Relaxed structures: Ta5Ge3

The amount of As in Ta5Ge3 was varied, by putting it in place of one Ge atom (10-fold site) in cells of 32 and 16 atoms. In each cell the atoms and the lattice relaxed.

Ta5Ge3 (I4/mcm), relaxed in r2SCAN (VASP):
{"group": "I4/mcm", "cell": {"a": 6.63, "c": 12.032}, "sites": [["Ge", "4a", 0, 0, 0.25], ["Ge", "8h", 0.1359, 0.3641, 0], ["Ta", "4c", 0, 0, 0], ["Ta", "16l", 0.1609, 0.3391, 0.346]]}

As substituting for Ge (10-fold site) in Ta5Ge3 (I4/mcm), 8.33% As, relaxed in r2SCAN (VASP):
{"group": "C222", "cell": {"a": 9.37, "b": 12.038, "c": 9.371}, "sites": [["As", "2b", 0, 0.5, 0], ["Ge", "2a", 0, 0, 0], ["Ge", "2c", 0, 0.5, 0.5], ["Ge", "2d", 0, 0, 0.5], ["Ge", "4k", 0.25, 0.25, 0.1141], ["Ge", "4k", 0.25, 0.25, 0.3861], ["Ge", "8l", 0.1138, 0.2495, 0.75], ["Ta", "4g", 0, 0.2489, 0], ["Ta", "4h", 0, 0.2502, 0.5], ["Ta", "8l", 0.0887, 0.4037, 0.25], ["Ta", "8l", 0.0896, 0.0956, 0.25], ["Ta", "8l", 0.2498, 0.4039, 0.5895], ["Ta", "8l", 0.2499, 0.4038, 0.9108]]}

As substituting for Ge (10-fold site) in Ta5Ge3 (I4/mcm), 8.33% As, relaxed in PBE (VASP):
{"group": "C222", "cell": {"a": 9.421, "b": 12.112, "c": 9.423}, "sites": [["As", "2b", 0, 0.5, 0], ["Ge", "2a", 0, 0, 0], ["Ge", "2c", 0, 0.5, 0.5], ["Ge", "2d", 0, 0, 0.5], ["Ge", "4k", 0.25, 0.25, 0.1136], ["Ge", "4k", 0.25, 0.25, 0.3868], ["Ge", "8l", 0.1131, 0.2494, 0.75], ["Ta", "4g", 0, 0.249, 0], ["Ta", "4h", 0, 0.2502, 0.5], ["Ta", "8l", 0.0891, 0.4041, 0.2499], ["Ta", "8l", 0.0903, 0.0951, 0.25], ["Ta", "8l", 0.2497, 0.4041, 0.9103], ["Ta", "8l", 0.2498, 0.4044, 0.5901]]}

As substituting for Ge (10-fold site) in Ta5Ge3 (I4/mcm), 16.7% As, relaxed in r2SCAN (VASP):
{"group": "I422", "cell": {"a": 6.626, "c": 12.031}, "sites": [["As", "2a", 0, 0, 0], ["Ge", "2b", 0, 0, 0.5], ["Ge", "8j", 0.1363, 0.3637, 0.25], ["Ta", "4e", 0, 0, 0.2513], ["Ta", "16k", 0.1604, 0.3394, 0.5959]]}

As substituting for Ge (10-fold site) in Ta5Ge3 (I4/mcm), 16.7% As, relaxed in PBE (VASP):
{"group": "I422", "cell": {"a": 6.661, "c": 12.11}, "sites": [["As", "2a", 0, 0, 0], ["Ge", "2b", 0, 0, 0.5], ["Ge", "8j", 0.1369, 0.3631, 0.25], ["Ta", "4e", 0, 0, 0.2513], ["Ta", "16k", 0.16, 0.3398, 0.9045]]}
